Relaxed structures: Au8Zn2Sn

Films of Au8Zn2Sn with (100) faces were cut to different thicknesses. Each has the bulk's composition, and bare surfaces. Indices refer to the conventional cell of the ordered crystal (C2/m). The in-plane lattice was held at the bulk's, and all atoms relaxed.

Au8Zn2Sn (C2/m), relaxed in r2SCAN:
{"group": "C2/m", "cell": {"a": 14.873, "b": 4.013, "c": 6.727, "beta": 105.32}, "sites": [["Au", "4i", 0.0342, 0.5, 0.7218], ["Au", "4i", 0.1056, 0, 0.4757], ["Au", "4i", 0.1666, 0.5, 0.2473], ["Au", "4i", 0.1759, 0, 0.9332], ["Sn", "2a", 0, 0, 0], ["Zn", "4i", 0.2115, 0.5, 0.6716]]}

The (100) surface of Au8Zn2Sn (C2/m), 7.1 Å film, relaxed in r2SCAN:
11
Lattice="4.012 0 0 0 6.7279 0 0 0 19.1134" pbc="T T F"
Zn 0 5.571 7.066
Au 0 2.208 7.206
Au 2.006 0.314 7.299
Au 2.006 4.1 7.299
Au 0 0.204 9.557
Sn 2.006 2.207 9.557
Au 0 4.21 9.556
Au 2.006 0.314 11.815
Au 2.006 4.1 11.815
Au 0 2.207 11.908
Zn 0 5.571 12.047

The (100) surface of Au8Zn2Sn (C2/m), 7.1 Å film, relaxed in PBEsol:
11
Lattice="4.0002 0 0 0 6.6548 0 0 0 19.1134" pbc="T T F"
Zn 0 5.511 7.038
Au 0 2.184 7.256
Au 2 0.303 7.381
Au 2 4.065 7.383
Au 0 0.203 9.556
Sn 2 2.183 9.557
Au 0 4.163 9.557
Au 2 0.302 11.731
Au 2 4.064 11.732
Au 0 2.183 11.857
Zn 0 5.51 12.075

The (100) surface of Au8Zn2Sn (C2/m), 14.1 Å film, relaxed in r2SCAN:
22
Lattice="4.012 0 0 0 6.7279 0 0 0 26.1672" pbc="T T F"
Zn 0 6.111 6.74
Au 2.006 0.845 7.081
Au 0 2.79 7.086
Au 2.006 4.677 7.087
Au 0 0.748 9.281
Sn 2.006 2.791 9.257
Au 0 4.69 9.752
Au 2.006 6.307 10.981
Au 2.006 3.371 11.968
Au 0 1.266 12.061
Zn 0 5.247 12.385
Zn 2.006 1.375 13.783
Au 2.006 5.356 14.107
Au 0 3.251 14.2
Au 0 0.315 15.187
Au 2.006 1.932 16.416
Sn 0 3.831 16.911
Au 2.006 5.874 16.886
Au 0 1.945 19.08
Au 2.006 3.832 19.082
Au 0 5.777 19.086
Zn 2.006 0.511 19.427

The (100) surface of Au8Zn2Sn (C2/m), 21.2 Å film, relaxed in r2SCAN:
33
Lattice="4.012 0 0 0 6.7279 0 0 0 33.221" pbc="T T F"
Zn 0 6.216 6.619
Au 2.006 0.963 6.944
Au 0 2.906 7.031
Au 2.006 4.822 7.183
Au 0 0.832 9.186
Sn 2.006 2.822 9.232
Au 0 4.794 9.564
Au 2.006 6.315 10.891
Au 2.006 3.409 11.928
Au 0 1.292 11.954
Zn 0 5.249 12.292
Zn 2.006 1.308 13.65
Au 0 3.219 14.115
Au 2.006 5.376 14.08
Au 0 0.35 15.129
Au 2.006 2.402 16.113
Sn 0 4.415 16.611
Au 2.006 6.428 17.108
Au 0 1.751 18.092
Au 2.006 3.453 19.141
Au 0 5.61 19.106
Zn 2.006 0.793 19.571
Zn 0 3.58 20.929
Au 0 0.81 21.267
Au 2.006 5.421 21.293
Au 2.006 2.514 22.33
Au 0 4.035 23.657
Au 0 1.27 24.035
Sn 2.006 6.007 23.989
Au 2.006 4.007 26.038
Au 0 5.924 26.19
Au 2.006 1.139 26.277
Zn 0 2.614 26.602

The (100) surface of Au8Zn2Sn (C2/m), 21.2 Å film, relaxed in PBEsol:
33
Lattice="4.0002 0 0 0 6.6548 0 0 0 33.221" pbc="T T F"
Zn 0 5.769 6.783
Au 2 0.685 7.077
Au 0 2.661 7.279
Au 2 4.556 7.732
Au 0 0.389 9.192
Sn 2 2.366 9.461
Au 0 4.389 9.987
Au 2 6.181 11.049
Au 0 1.331 11.887
Au 2 3.417 12.016
Zn 0 5.329 12.574
Zn 2 1.158 13.596
Au 0 3.098 14.111
Au 2 5.197 14.338
Au 0 0.346 15.172
Au 2 2.34 16.039
Sn 0 4.367 16.611
Au 2 6.393 17.182
Au 0 1.733 18.049
Au 2 3.536 18.883
Au 0 5.635 19.11
Zn 2 0.921 19.625
Zn 0 3.404 20.647
Au 2 5.317 21.205
Au 0 0.748 21.334
Au 2 2.552 22.172
Au 0 4.344 23.234
Sn 2 6.367 23.761
Au 0 1.689 24.029
Au 2 4.177 25.489
Au 0 6.072 25.942
Au 2 1.394 26.144
Zn 0 2.964 26.438
